Relaxed structures: Sc4IrCu2Al

In Sc4IrCu2Al, one Cu atom in 8 was replaced by Zn, Pd or Ag. All runs used one cell of 32 atoms, in which the atoms and the lattice relaxed.

Sc4IrCu2Al (R-3m), relaxed in HISS:
{"group": "R-3m", "cell": {"a": 4.639, "c": 22.825}, "sites": [["Al", "3b", 0, 0, 0.5], ["Cu", "6c", 0, 0, 0.2441], ["Ir", "3a", 0, 0, 0], ["Sc", "6c", 0, 0, 0.1187], ["Sc", "6c", 0, 0, 0.3699]]}

Zn substituting for Cu in Sc4IrCu2Al (R-3m), 1 in 8, relaxed in r2SCAN:
{"group": "R3m", "cell": {"a": 9.255, "c": 22.802}, "sites": [["Al", "3a", 0, 0, 0.5001], ["Al", "9b", 0.0017, 0.5008, 0.4997], ["Cu", "3a", 0, 0, 0.7599], ["Cu", "9b", 0.0004, 0.5002, 0.2406], ["Cu", "9b", 0.0011, 0.5005, 0.7589], ["Ir", "3a", 0, 0, 0.0006], ["Ir", "9b", 0.0016, 0.5008, 0.9992], ["Sc", "3a", 0, 0, 0.1184], ["Sc", "3a", 0, 0, 0.3719], ["Sc", "3a", 0, 0, 0.6301], ["Sc", "3a", 0, 0, 0.8818], ["Sc", "9b", 0.0004, 0.5002, 0.1181], ["Sc", "9b", 0.0014, 0.5007, 0.3701], ["Sc", "9b", 0.0022, 0.5011, 0.6301], ["Sc", "9b", 0.1685, 0.337, 0.214], ["Zn", "3a", 0, 0, 0.2452]]}

Zn substituting for Cu in Sc4IrCu2Al (R-3m), 1 in 8, relaxed in PBEsol:
{"group": "R3m", "cell": {"a": 9.178, "c": 22.628}, "sites": [["Al", "3a", 0, 0, 0.0001], ["Al", "9b", 0.0016, 0.5008, 0.9997], ["Cu", "3a", 0, 0, 0.2597], ["Cu", "9b", 0.0004, 0.5002, 0.7406], ["Cu", "9b", 0.0011, 0.5005, 0.2589], ["Ir", "3a", 0, 0, 0.5007], ["Ir", "9b", 0.0015, 0.5008, 0.4992], ["Sc", "3a", 0, 0, 0.1299], ["Sc", "3a", 0, 0, 0.3817], ["Sc", "3a", 0, 0, 0.6185], ["Sc", "3a", 0, 0, 0.872], ["Sc", "9b", 0.0003, 0.5002, 0.6182], ["Sc", "9b", 0.0013, 0.5006, 0.8703], ["Sc", "9b", 0.0023, 0.5012, 0.13], ["Sc", "9b", 0.1684, 0.3368, 0.7139], ["Zn", "3a", 0, 0, 0.745]]}

Zn substituting for Cu in Sc4IrCu2Al (R-3m), 1 in 8, relaxed in HSE06:
{"group": "R3m", "cell": {"a": 9.299, "c": 22.86}, "sites": [["Al", "3a", 0, 0, 0], ["Al", "9b", 0.0006, 0.5003, 0.9998], ["Cu", "3a", 0, 0, 0.2571], ["Cu", "9b", 0.0008, 0.5004, 0.2572], ["Cu", "9b", 0.1668, 0.3336, 0.0761], ["Ir", "3a", 0, 0, 0.5002], ["Ir", "9b", 0.0018, 0.5009, 0.4992], ["Sc", "3a", 0, 0, 0.1303], ["Sc", "3a", 0, 0, 0.3815], ["Sc", "3a", 0, 0, 0.618], ["Sc", "3a", 0, 0, 0.8718], ["Sc", "9b", 0.0001, 0.5, 0.6181], ["Sc", "9b", 0.0015, 0.5008, 0.8698], ["Sc", "9b", 0.0019, 0.5009, 0.1304], ["Sc", "9b", 0.1689, 0.3378, 0.7141], ["Zn", "3a", 0, 0, 0.7467]]}

Zn substituting for Cu in Sc4IrCu2Al (R-3m), 1 in 8, relaxed in HISS:
{"group": "R3m", "cell": {"a": 9.295, "c": 22.824}, "sites": [["Al", "3a", 0, 0, 0.0001], ["Al", "9b", 0.1669, 0.3338, 0.3335], ["Cu", "3a", 0, 0, 0.7445], ["Cu", "9b", 0.0005, 0.5003, 0.2559], ["Cu", "9b", 0.1672, 0.3343, 0.0773], ["Ir", "3a", 0, 0, 0.4999], ["Ir", "9b", 0.1676, 0.3353, 0.8341], ["Sc", "3a", 0, 0, 0.1281], ["Sc", "3a", 0, 0, 0.3819], ["Sc", "3a", 0, 0, 0.6187], ["Sc", "3a", 0, 0, 0.8697], ["Sc", "9b", 0.0001, 0.5001, 0.3817], ["Sc", "9b", 0.0043, 0.5021, 0.6193], ["Sc", "9b", 0.1674, 0.3348, 0.4635], ["Sc", "9b", 0.1676, 0.3351, 0.2029], ["Zn", "3a", 0, 0, 0.2523]]}

Pd substituting for Cu in Sc4IrCu2Al (R-3m), 1 in 8, relaxed in r2SCAN:
{"group": "R3m", "cell": {"a": 9.25, "c": 22.816}, "sites": [["Al", "3a", 0, 0, 0.9993], ["Al", "9b", 0.1674, 0.3347, 0.3334], ["Cu", "3a", 0, 0, 0.2595], ["Cu", "9b", 0.1675, 0.3349, 0.0747], ["Cu", "9b", 0.1675, 0.335, 0.5926], ["Ir", "3a", 0, 0, 0.4988], ["Ir", "9b", 0.1667, 0.3335, 0.8334], ["Pd", "3a", 0, 0, 0.7418], ["Sc", "3a", 0, 0, 0.1299], ["Sc", "3a", 0, 0, 0.3806], ["Sc", "3a", 0, 0, 0.617], ["Sc", "3a", 0, 0, 0.8707], ["Sc", "9b", 0.0006, 0.5003, 0.8702], ["Sc", "9b", 0.0014, 0.5007, 0.1301], ["Sc", "9b", 0.1673, 0.3346, 0.9518], ["Sc", "9b", 0.1681, 0.3362, 0.7147]]}

Pd substituting for Cu in Sc4IrCu2Al (R-3m), 1 in 8, relaxed in PBEsol:
{"group": "R3m", "cell": {"a": 9.176, "c": 22.628}, "sites": [["Al", "3a", 0, 0, 0.5009], ["Al", "9b", 0.0023, 0.5012, 0.4999], ["Cu", "3a", 0, 0, 0.2413], ["Cu", "9b", 0.0021, 0.501, 0.7584], ["Cu", "9b", 0.0021, 0.5011, 0.2407], ["Ir", "3a", 0, 0, 0.0015], ["Ir", "9b", 0.0002, 0.5001, 0.9999], ["Pd", "3a", 0, 0, 0.7581], ["Sc", "3a", 0, 0, 0.1199], ["Sc", "3a", 0, 0, 0.3703], ["Sc", "3a", 0, 0, 0.6292], ["Sc", "3a", 0, 0, 0.8832], ["Sc", "9b", 0.0015, 0.5007, 0.8813], ["Sc", "9b", 0.0035, 0.5018, 0.1187], ["Sc", "9b", 0.1669, 0.3338, 0.9629], ["Sc", "9b", 0.1673, 0.3346, 0.7034]]}

Pd substituting for Cu in Sc4IrCu2Al (R-3m), 1 in 8, relaxed in HSE06:
{"group": "R3m", "cell": {"a": 9.286, "c": 22.886}, "sites": [["Al", "3a", 0, 0, 0.9996], ["Al", "9b", 0.1672, 0.3344, 0.3333], ["Cu", "3a", 0, 0, 0.2583], ["Cu", "9b", 0.1673, 0.3345, 0.5905], ["Cu", "9b", 0.1673, 0.3346, 0.0765], ["Ir", "3a", 0, 0, 0.4991], ["Ir", "9b", 0.1667, 0.3333, 0.8334], ["Pd", "3a", 0, 0, 0.7428], ["Sc", "3a", 0, 0, 0.1302], ["Sc", "3a", 0, 0, 0.3807], ["Sc", "3a", 0, 0, 0.6175], ["Sc", "3a", 0, 0, 0.8704], ["Sc", "9b", 0.0005, 0.5002, 0.87], ["Sc", "9b", 0.0013, 0.5007, 0.1302], ["Sc", "9b", 0.1672, 0.3343, 0.9519], ["Sc", "9b", 0.1674, 0.3349, 0.7147]]}

Pd substituting for Cu in Sc4IrCu2Al (R-3m), 1 in 8, relaxed in HISS:
{"group": "R3m", "cell": {"a": 9.282, "c": 22.85}, "sites": [["Al", "3a", 0, 0, 0.0003], ["Al", "9b", 0.0009, 0.5004, 0.0001], ["Cu", "3a", 0, 0, 0.7427], ["Cu", "9b", 0.0009, 0.5005, 0.7442], ["Cu", "9b", 0.0012, 0.5006, 0.2555], ["Ir", "3a", 0, 0, 0.5008], ["Ir", "9b", 0.1667, 0.3334, 0.8334], ["Pd", "3a", 0, 0, 0.2559], ["Sc", "3a", 0, 0, 0.1295], ["Sc", "3a", 0, 0, 0.3823], ["Sc", "3a", 0, 0, 0.6193], ["Sc", "3a", 0, 0, 0.8698], ["Sc", "9b", 0.0009, 0.5004, 0.3813], ["Sc", "9b", 0.0015, 0.5007, 0.6189], ["Sc", "9b", 0.1669, 0.3338, 0.4633], ["Sc", "9b", 0.1674, 0.3349, 0.2032]]}

Ag substituting for Cu in Sc4IrCu2Al (R-3m), 1 in 8, relaxed in r2SCAN:
{"group": "R3m", "cell": {"a": 9.271, "c": 22.862}, "sites": [["Ag", "3a", 0, 0, 0.7594], ["Al", "3a", 0, 0, 0.5019], ["Al", "9b", 0.0031, 0.5016, 0.4998], ["Cu", "3a", 0, 0, 0.2423], ["Cu", "9b", 0.0035, 0.5017, 0.2398], ["Cu", "9b", 0.0043, 0.5021, 0.7581], ["Ir", "3a", 0, 0, 0.0022], ["Ir", "9b", 0.0007, 0.5004, 0.9998], ["Sc", "3a", 0, 0, 0.1203], ["Sc", "3a", 0, 0, 0.3702], ["Sc", "3a", 0, 0, 0.6286], ["Sc", "3a", 0, 0, 0.8855], ["Sc", "9b", 0.0022, 0.5011, 0.8814], ["Sc", "9b", 0.009, 0.5045, 0.1185], ["Sc", "9b", 0.1673, 0.3347, 0.9631], ["Sc", "9b", 0.1681, 0.3362, 0.7026]]}

Ag substituting for Cu in Sc4IrCu2Al (R-3m), 1 in 8, relaxed in PBEsol:
{"group": "R3m", "cell": {"a": 9.195, "c": 22.677}, "sites": [["Ag", "3a", 0, 0, 0.7595], ["Al", "3a", 0, 0, 0.502], ["Al", "9b", 0.0039, 0.502, 0.4997], ["Cu", "3a", 0, 0, 0.2428], ["Cu", "9b", 0.0038, 0.5019, 0.2398], ["Cu", "9b", 0.0047, 0.5024, 0.758], ["Ir", "3a", 0, 0, 0.0026], ["Ir", "9b", 0.0008, 0.5004, 0.9998], ["Sc", "3a", 0, 0, 0.1207], ["Sc", "3a", 0, 0, 0.3704], ["Sc", "3a", 0, 0, 0.6285], ["Sc", "3a", 0, 0, 0.8857], ["Sc", "9b", 0.0024, 0.5012, 0.8812], ["Sc", "9b", 0.0094, 0.5047, 0.1185], ["Sc", "9b", 0.1673, 0.3345, 0.9629], ["Sc", "9b", 0.168, 0.336, 0.7027]]}

Ag substituting for Cu in Sc4IrCu2Al (R-3m), 1 in 8, relaxed in HSE06:
{"group": "R3m", "cell": {"a": 9.31, "c": 22.93}, "sites": [["Ag", "3a", 0, 0, 0.7421], ["Al", "3a", 0, 0, 0.9985], ["Al", "9b", 0.1679, 0.3359, 0.3335], ["Cu", "3a", 0, 0, 0.2565], ["Cu", "9b", 0.1681, 0.3361, 0.5913], ["Cu", "9b", 0.1686, 0.3373, 0.077], ["Ir", "3a", 0, 0, 0.4983], ["Ir", "9b", 0.1669, 0.3339, 0.8334], ["Sc", "3a", 0, 0, 0.1301], ["Sc", "3a", 0, 0, 0.3801], ["Sc", "3a", 0, 0, 0.6151], ["Sc", "3a", 0, 0, 0.8712], ["Sc", "9b", 0.0011, 0.5006, 0.87], ["Sc", "9b", 0.0029, 0.5015, 0.1309], ["Sc", "9b", 0.1677, 0.3353, 0.9519], ["Sc", "9b", 0.1709, 0.3417, 0.7147]]}

Ag substituting for Cu in Sc4IrCu2Al (R-3m), 1 in 8, relaxed in HISS:
{"group": "R3m", "cell": {"a": 9.307, "c": 22.891}, "sites": [["Ag", "3a", 0, 0, 0.7432], ["Al", "3a", 0, 0, 0.9985], ["Al", "9b", 0.1679, 0.3357, 0.3335], ["Cu", "3a", 0, 0, 0.2555], ["Cu", "9b", 0.168, 0.336, 0.59], ["Cu", "9b", 0.1686, 0.3372, 0.0782], ["Ir", "3a", 0, 0, 0.4985], ["Ir", "9b", 0.1669, 0.3338, 0.8334], ["Sc", "3a", 0, 0, 0.1301], ["Sc", "3a", 0, 0, 0.38], ["Sc", "3a", 0, 0, 0.6155], ["Sc", "3a", 0, 0, 0.8713], ["Sc", "9b", 0.0011, 0.5005, 0.87], ["Sc", "9b", 0.0031, 0.5016, 0.1309], ["Sc", "9b", 0.1676, 0.3353, 0.952], ["Sc", "9b", 0.1709, 0.3418, 0.7145]]}
